Tetragonal Ni5ZnSe from first principles

The starting structure is a calculated one from the Alexandria database (agm002167838).

We optimised the atoms and lattice with plane-wave r2SCAN in our DFT code, keeping the symmetry. For comparison we relaxed it with the hybrid HSE06 (our DFT code) and PBEsol (our DFT code).

Computing times, on virtual CPUs of a shared AMD EPYC server
Method | k-points | One run
r2SCAN (our DFT code) | 11×11×6 | 57 s on 1 CPU
PBEsol (our DFT code) | 11×11×6 | 36 s on 1 CPU
TM (VASP) | 11×11×6 | not given
r2SCAN+rVV10 (our DFT code) | 11×11×6 | 33 s on 1 CPU
HSEsol (our DFT code) | 9×9×5 | 37 s on 6 CPUs
HSE06 (our DFT code) | 9×9×5 | 38 s on 6 CPUs
One run is the wall time to compute the 7-atom cell from scratch, at fixed geometry with those k-points, plus any analysis of its bands, orbitals and charges, which differs between methods.

The properties listed below are for a state with no moment on Ni. The resistivity is only the part that phonons cause in a perfect, ordered crystal, by the Boltzmann equation with harmonic phonons and no thermal expansion. In tests, half of 74 compounds measured 1.1 to 2 times r2SCAN's value, or 1.2 to 2.1 times PBEsol's, in part from their defects. A quarter measured more, carbides often several times as much, and a few about a third less than was computed. The mean over directions is the inverse of the mean conductivity, and is near a polycrystal's value. HSE06 tends to make a metal's bands too wide and its moments too large, so a GGA is often nearer to measurement.

data_Ni5ZnSe
_symmetry_space_group_name_H-M 'P4/mmm'
_symmetry_Int_Tables_number 123
_cell_length_a 3.582
_cell_length_b 3.582
_cell_length_c 6.556
_cell_angle_alpha 90
_cell_angle_beta 90
_cell_angle_gamma 90
loop_
_atom_site_label
_atom_site_fract_x
_atom_site_fract_y
_atom_site_fract_z
Ni1 0 0 0
Ni2 0 0.5 0.2655
Zn1 0.5 0.5 0
Se1 0 0 0.5

Property | Method and value
Formation energy (eV/atom) | r2SCAN gives −0.111, HSE06 gives −0.146, PBEsol gives −0.146
Volume per atom (Å³) | r2SCAN gives 12.02, HSE06 gives 12.00, PBEsol gives 11.85
Resistivity from phonons at 300 K (mean over directions), in μΩ cm | PBEsol gives 27.1
Bulk modulus (GPa) | PBEsol gives 182

It has no band gap in r2SCAN, and the states at the Fermi level are mainly Ni d. It has none in HSEsol or HSE06 either. PBEsol in the program GPAW has no result, as it didn't converge within the allowed steps.

At 0 K, r2SCAN finds no imaginary vibration in a supercell of 224 atoms.